SrInCrF6 (P-31c)

The starting structure is that of LiCaAlF6 (P-31c), with Al replaced by Cr, Ca replaced by Sr, and Li replaced by In.

Method
VASP relaxed the atoms and the lattice in PBE+U, with PBE PAW potentials (F, Cr_pv, Sr_sv, In_d), a 520 eV cutoff, Gaussian smearing of 0.05 eV, U = 3.7 eV on Cr d and 4×4×2 k-points along the computed cell's own vectors. r2SCAN was run once at that geometry, with no U, from the same starting spins. Its potential for Cr has the 3p shell in the core. The spins are collinear and spin–orbit coupling is left out, so no moment has an orbital part. An atom's moment is the part within a sphere round it, so the atoms' moments needn't add up to the cell's. In a test, such moments on V to Ni lay typically 0.2 to 0.4 μB from measured ordered moments. In a test, a search of spin orders like the one below ended with antiparallel spins for three in four known antiferromagnets, and with parallel ones for seven in eight ferromagnets.

Computing times, on virtual CPUs of a shared server
Method | k-points | Work | Runs | Total CPU time
PBE+U (VASP) | 4×4×2 | 1 cell of 18 atoms, relaxed | 3 | 49 min
r2SCAN (VASP) | 4×4×2 | 1 cell of 18 atoms, fixed geometry | 1 | 41 min
A total includes any relaxation, mostly from another method's geometry, and further runs for band edges, spin states, other properties or references, whose cells and meshes can differ.

The PBE+U formation energy is against the pure elements, each relaxed by the same method but with no U on Cr. It includes the fitted corrections of Wang et al. (2021) that the Materials Project uses: −0.462 eV for each F and −1.999 eV for each Cr. In a test on known compounds, such values lay typically 0.05 eV per atom from measured enthalpies, and over 0.18 in one case of ten. It doesn't show whether the crystal is stable against other compounds.

Results
Net spin moment of the 18-atom cell: PBE+U gives 6.00 μB, r2SCAN gives 6.00 μB
Formation energy: PBE+U gives −3.161 eV/atom
Volume: PBE+U gives 17.25 Å³ per atom

In PBE+U the state given has parallel spins, and a gap at the computed k-points. Its spins started with sizes of 4 μB on Cr. The crystal was first relaxed from a start with parallel spins, and one other pattern of signs was then tried at that geometry. The first state is the one given. The other had antiparallel spins that cancel, and lay within 1 meV per atom of Cr of it, above or below. So small a difference leaves the true order open. The relaxation kept the symmetry of the atoms and their starting spins. Any distortions of under 0.02 Å were then averaged out.

Structure
The crystal is trigonal (P-31c). Its 18-atom cell in POSCAR format:
SrInCrF6
1.0
6.0773 0 0
-3.0386 5.2631 0
0 0 9.7052
F Cr Sr In
12 2 2 2
Direct
0.3876 0.0878 0.1322
0.6124 0.7002 0.6322
0.2998 0.9122 0.6322
0.0878 0.3876 0.6322
0.9122 0.6124 0.3678
0.9122 0.2998 0.1322
0.7002 0.6124 0.1322
0.7002 0.0878 0.3678
0.0878 0.7002 0.8678
0.3876 0.2998 0.3678
0.6124 0.9122 0.8678
0.2998 0.3876 0.8678
0.6667 0.3333 0.25
0.3333 0.6667 0.75
0 0 0
0 0 0.5
0.3333 0.6667 0.25
0.6667 0.3333 0.75

Spin moments in μB, in the same order of atoms:
PBE+U: 0.00 0.00 0.00 0.00 0.00 0.00 0.00 0.00 0.00 0.00 0.00 0.00 2.91 2.91 0.00 0.00 0.00 0.00
r2SCAN: 0.01 0.01 0.01 0.01 0.01 0.01 0.01 0.01 0.01 0.01 0.01 0.01 2.86 2.86 0.00 0.00 0.00 0.00